Relaxed structures: Co3Si

Films of Co3Si with (010) faces were cut to different thicknesses. Each has the bulk's composition, and bare surfaces. The in-plane lattice was held at the bulk's, and all atoms relaxed.

The (010) surface of Co3Si (Cmcm), 3.7 Å film, spin-polarized, relaxed in PBEsol:
8
Lattice="3.6413 0 0 0 6.1921 0 0 0 15.1688" pbc="T T F"
Co 0.91 0 6.599
Co 2.731 1.638 6.718
Si 0.91 3.096 6.749
Co 2.731 4.554 6.718
Si 2.731 0 8.419
Co 0.91 1.458 8.451
Co 0.91 4.734 8.451
Co 2.731 3.096 8.569

The (010) surface of Co3Si (Cmcm), 7.3 Å film, spin-polarized, relaxed in PBEsol:
16
Lattice="3.6413 0 0 0 6.1921 0 0 0 18.8348" pbc="T T F"
Co 0.91 0 6.531
Co 2.731 1.676 6.706
Co 2.731 4.516 6.706
Si 0.91 3.096 6.851
Si 2.731 0 8.275
Co 0.91 1.365 8.537
Co 0.91 4.827 8.537
Co 2.731 3.096 8.655
Co 0.91 3.096 10.18
Co 2.731 1.365 10.298
Co 2.731 4.827 10.298
Si 0.91 0 10.56
Si 2.731 3.096 11.984
Co 0.91 1.676 12.129
Co 0.91 4.516 12.129
Co 2.731 0 12.304

The (010) surface of Co3Si (Cmcm), 11.0 Å film, spin-polarized, relaxed in PBEsol:
24
Lattice="3.6413 0 0 0 6.1921 0 0 0 22.5008" pbc="T T F"
Co 0.91 0 6.54
Co 2.731 1.676 6.709
Co 2.731 4.516 6.709
Si 0.91 3.096 6.854
Si 2.731 0 8.274
Co 0.91 1.366 8.543
Co 0.91 4.826 8.543
Co 2.731 3.096 8.65
Co 0.91 3.096 10.159
Co 2.731 1.355 10.291
Co 2.731 4.837 10.291
Si 0.91 0 10.629
Si 2.731 3.096 11.872
Co 0.91 1.741 12.209
Co 0.91 4.451 12.209
Co 2.731 0 12.342
Co 0.91 0 13.85
Co 2.731 1.73 13.958
Co 2.731 4.462 13.958
Si 0.91 3.096 14.227
Si 2.731 0 15.647
Co 0.91 1.42 15.792
Co 0.91 4.772 15.792
Co 2.731 3.096 15.961
